Trigonal Ca4Au3Bi from first principles

Ca4Au3Bi was modelled from Ca4Ag3Bi (R-3m) by replacing Ag by Au.

Our DFT code relaxed the cell in r2SCAN, with our DFT code's soft PAW datasets, plane waves to 500 eV, Gaussian smearing of 0.1 eV. A copy was also relaxed with the hybrid HSE06 (our DFT code), PBEsol (our DFT code) and the machine-learned potential PET-OMat-S.

Computing times, on virtual CPUs of a shared AMD EPYC server
Method | k-points | One run
r2SCAN (our DFT code) | 9×9×9 | 97 s on 1 CPU
PBEsol (our DFT code) | 9×9×9 | 56 s on 1 CPU
r2SCAN+D3(BJ) (VASP) | 9×9×9 | not given
HSE06 (our DFT code) | 7×7×7 | 37 s on 12 CPUs
PET-OMat-S | n/a | under 1 s on 1 CPU
One run is the wall time to compute the 8-atom cell from scratch, at fixed geometry with those k-points, plus any analysis of its bands, orbitals and charges, which differs between methods.

HSE06 tends to make a metal's bands too wide and its moments too large, so a GGA is often nearer to measurement. The density of states is a broadened average over interpolated bands, and can be 20% or more from the value at the Fermi level itself.

Property | r2SCAN | HSE06 | PBEsol | PET-OMat-S
Formation energy (eV/atom) | −0.863 | −0.778 | −0.776 | −0.804
Volume per atom (Å³) | 26.00 | 26.43 | 24.51 | 26.03
Bulk modulus (GPa) | 42 | 39 | 48 | 42
Density of states within 0.4 eV of E_F (states/eV per atom) | 0.46 | 0.38 | 0.51 | n/a
Shear modulus (GPa) | 20 | 18 | 20 | 20
Debye temperature from elasticity (K) | 181 | 175 | 179 | 182

It has no band gap in r2SCAN. It has none in HSE06 either.

At 0 K, PBEsol finds no imaginary vibration at the zone centre.

data_Ca4Au3Bi
_symmetry_space_group_name_H-M 'R-3m'
_symmetry_Int_Tables_number 166
_cell_length_a 5.098
_cell_length_b 5.098
_cell_length_c 27.721
_cell_angle_alpha 90
_cell_angle_beta 90
_cell_angle_gamma 120
loop_
_atom_site_label
_atom_site_fract_x
_atom_site_fract_y
_atom_site_fract_z
Ca1 0 0 0.1179
Ca2 0 0 0.3729
Au1 0 0 0
Au2 0 0 0.2657
Bi1 0 0 0.5